Trigonal Mg2HfTiO6 from first principles

This crystal was built from Pb2HfTiO6 (R3m; itself made from Pb2ZrTiO6 by substitution) by replacing Pb by Mg.

How was it computed?
We optimised the atoms and lattice with plane-wave PBE in VASP, keeping the symmetry. We then ran PBEsol (GPAW) on the result. For comparison we relaxed it with the machine-learned potential MACE-MPA-0.

A machine-learned potential finds that this structure, once disturbed, distorts and gains at least 301 meV per atom.

What does the calculation predict?
Property | Method and value
Band gap (eV) | PBE gives 2.03, PBEsol gives 2.03
Formation energy (eV/atom) | PBE gives −2.768, MACE-MPA-0 gives −2.889
Volume per atom (Å³) | PBE gives 13.06, MACE-MPA-0 gives 13.09
Harmonic-mean electron mass (m_e) | PBEsol gives 0.414
Harmonic-mean hole mass (m_e) | PBEsol gives 1.63
Mean electronic permittivity | PBE gives 4.47

In PBE the gap is direct; the valence edge is mainly O p; the conduction edge is mainly Mg s and O s.

What is known of its stability?
At 0 K, PBE finds it unstable, with imaginary vibration at the zone centre (down to 228i cm⁻¹).

Where are the atoms?
data_Mg2HfTiO6
_symmetry_space_group_name_H-M 'R3m'
_symmetry_Int_Tables_number 160
_cell_length_a 5.58
_cell_length_b 5.58
_cell_length_c 14.533
_cell_angle_alpha 90
_cell_angle_beta 90
_cell_angle_gamma 120
loop_
_atom_site_label
_atom_site_fract_x
_atom_site_fract_y
_atom_site_fract_z
O1 0.1615 0.323 0.0987
O2 0.023 0.5115 0.2598
Ti1 0 0 0.4907
Hf1 0 0 0.9923
Mg1 0 0 0.1898
Mg2 0 0 0.6837

Computing times, on virtual CPUs of a shared server
Method | k-points | One run
PBE (VASP) | 6×6×6 | not given
PBEsol (GPAW) | 6×6×6 | 3.9 min on 2 CPUs
MACE-MPA-0 | n/a | under 1 s on 1 CPU
One run is the wall time to compute the 10-atom cell from scratch, at fixed geometry with those k-points, plus any analysis of its bands, orbitals and charges, which differs between methods.